Relaxed structures: InN

Biaxial strain was applied to InN in the (0001) plane. Positive strain is tensile. The atoms and the rest of the lattice relaxed, so that the only stress is the imposed one.

InN (P63mc), relaxed in rSCAN (VASP):
{"group": "P6_3mc", "cell": {"a": 3.547, "c": 5.722}, "sites": [["In", "2b", "1/3", "2/3", 0.0004], ["N", "2b", "1/3", "2/3", 0.3796]]}

InN (P63mc), -0.8% biaxial strain in the (0001) plane, relaxed in PBEsol (Quantum ESPRESSO):
{"group": "P6_3mc", "cell": {"a": 3.512, "c": 5.757}, "sites": [["In", "2b", "1/3", "2/3", 0.0022], ["N", "2b", "1/3", "2/3", 0.3778]]}

InN (P63mc), -0.8% biaxial strain in the (0001) plane, relaxed in PBE (CP2K):
{"group": "P6_3mc", "cell": {"a": 3.57, "c": 5.855}, "sites": [["In", "2b", "1/3", "2/3", 0.0022], ["N", "2b", "1/3", "2/3", 0.3779]]}

InN (P63mc), -1.6% biaxial strain in the (0001) plane, relaxed in PBEsol (Quantum ESPRESSO):
{"group": "P6_3mc", "cell": {"a": 3.484, "c": 5.793}, "sites": [["In", "2b", "1/3", "2/3", 0.0038], ["N", "2b", "1/3", "2/3", 0.3762]]}

InN (P63mc), -1.6% biaxial strain in the (0001) plane, relaxed in rSCAN (VASP):
{"group": "P6_3mc", "cell": {"a": 3.49, "c": 5.791}, "sites": [["In", "2b", "1/3", "2/3", 0.0033], ["N", "2b", "1/3", "2/3", 0.3767]]}

InN (P63mc), -1.6% biaxial strain in the (0001) plane, relaxed in PBE (CP2K):
{"group": "P6_3mc", "cell": {"a": 3.542, "c": 5.888}, "sites": [["In", "2b", "1/3", "2/3", 0.0036], ["N", "2b", "1/3", "2/3", 0.3764]]}

InN (P63mc), -2.4% biaxial strain in the (0001) plane, relaxed in PBEsol (Quantum ESPRESSO):
{"group": "P6_3mc", "cell": {"a": 3.456, "c": 5.828}, "sites": [["In", "2b", "1/3", "2/3", 0.0053], ["N", "2b", "1/3", "2/3", 0.3747]]}

InN (P63mc), -2.4% biaxial strain in the (0001) plane, relaxed in PBE (CP2K):
{"group": "P6_3mc", "cell": {"a": 3.513, "c": 5.921}, "sites": [["In", "2b", "1/3", "2/3", 0.005], ["N", "2b", "1/3", "2/3", 0.375]]}

InN (P63mc), -2.4% biaxial strain in the (0001) plane, other dimensions held, relaxed in PBEsol (Quantum ESPRESSO):
{"group": "P6_3mc", "cell": {"a": 3.456, "c": 5.721}, "sites": [["In", "2b", "1/3", "2/3", 0.0035], ["N", "2b", "1/3", "2/3", 0.3765]]}

InN (P63mc), -2.4% biaxial strain in the (0001) plane, other dimensions held, relaxed in PBE (CP2K):
{"group": "P6_3mc", "cell": {"a": 3.513, "c": 5.821}, "sites": [["In", "2b", "1/3", "2/3", 0.0034], ["N", "2b", "1/3", "2/3", 0.3766]]}
